Relaxed structures: SnCSi6

Biaxial strain was applied to SnCSi6 in the (0001) plane. Positive strain is tensile. Indices refer to the conventional cell of the ordered crystal (R3m). On the cubic axes of the simpler crystal in which Si and Sn aren't told apart, (0001) is of the type {111}. The atoms and the rest of the lattice relaxed, so that the only stress is the imposed one.

SnCSi6 (R3m), +0.5% biaxial strain in the (0001) plane, relaxed in PBE (VASP):
{"group": "R3m", "cell": {"a": 7.559, "c": 9.317}, "sites": [["C", "3a", 0, 0, 0.0138], ["Si", "9b", 0.0212, 0.5106, 0.9956], ["Si", "9b", 0.0365, 0.5182, 0.7438], ["Sn", "3a", 0, 0, 0.768]]}

SnCSi6 (R3m), +1% biaxial strain in the (0001) plane, relaxed in PBE (VASP):
{"group": "R3m", "cell": {"a": 7.597, "c": 9.294}, "sites": [["C", "3a", 0, 0, 0.0135], ["Si", "9b", 0.0215, 0.5107, 0.9961], ["Si", "9b", 0.0367, 0.5183, 0.7437], ["Sn", "3a", 0, 0, 0.7669]]}

SnCSi6 (R3m), +1.5% biaxial strain in the (0001) plane, relaxed in PBE (VASP):
{"group": "R3m", "cell": {"a": 7.635, "c": 9.273}, "sites": [["C", "3a", 0, 0, 0.0132], ["Si", "9b", 0.0217, 0.5108, 0.9967], ["Si", "9b", 0.0368, 0.5184, 0.7437], ["Sn", "3a", 0, 0, 0.7658]]}

SnCSi6 (R3m), +1.5% biaxial strain in the (0001) plane, other dimensions held, relaxed in PBE (VASP):
{"group": "R3m", "cell": {"a": 7.635, "c": 9.34}, "sites": [["C", "3a", 0, 0, 0.0136], ["Si", "9b", 0.021, 0.5105, 0.996], ["Si", "9b", 0.0363, 0.5182, 0.7438], ["Sn", "3a", 0, 0, 0.767]]}
